Crystal record: Ru6CoNi3 (P4mm)

This crystal was modelled from Fe6CoNi3 (P4mm; itself made from Fe3Ni2 by substitution) by replacing Fe by Ru.

PBEsol: plane-wave DFT (VASP), gave the structure
SevenNet-l3i5: machine-learned potential, relaxed for itself
r2SCAN: meta-GGA DFT (VASP), at the PBEsol geometry

Computing times, on virtual CPUs of a shared Intel Xeon server
Method | k-points | One run
PBEsol (VASP) | 13×13×2 | 3.1 min on 12 CPUs
r2SCAN (VASP) | 13×13×2 | 8.9 min on 16 CPUs
SevenNet-l3i5 | n/a | under 1 s on 1 CPU
One run is the wall time to compute the 10-atom cell from scratch, at fixed geometry with those k-points, plus any analysis of its bands, orbitals and charges, which differs between methods.

The density of states is a broadened average over interpolated bands, and can be 20% or more from the value at the Fermi level itself. The spins were started parallel, and another order may lie lower.

Formation energy (eV/atom): PBEsol gives 0.163, SevenNet-l3i5 gives 0.157
Spin moment per atom (μB): PBEsol gives 0.12, r2SCAN gives 0.24
Volume per atom (Å³): PBEsol gives 12.21, SevenNet-l3i5 gives 12.86
Bulk modulus (GPa): SevenNet-l3i5 gives 235
Density of states at E_F (states/eV per atom): PBEsol gives 1.32, r2SCAN gives 1.19

It has no band gap in PBEsol, and the states at the Fermi level are mainly Ru d and Ni d. In Quantum ESPRESSO, PBEsol converged to another spin state.

At 0 K, SevenNet-l3i5 finds no imaginary vibration at the zone centre. In PBEsol it is unstable against its elements.

{"space_group": "P4mm (No. 99)", "abc_angstrom": [2.596, 2.596, 18.123], "angles": [90, 90, 90], "sites": [["Ru", "1a", 0, 0, 0.8948], ["Ru", "1a", 0, 0, 0.1055], ["Ru", "1a", 0, 0, 0.3049], ["Ru", "1a", 0, 0, 0.4985], ["Ru", "1a", 0, 0, 0.6963], ["Ru", "1b", 0.5, 0.5, 0.0003], ["Co", "1b", 0.5, 0.5, 0.4014], ["Ni", "1b", 0.5, 0.5, 0.2054], ["Ni", "1b", 0.5, 0.5, 0.598], ["Ni", "1b", 0.5, 0.5, 0.7949]]}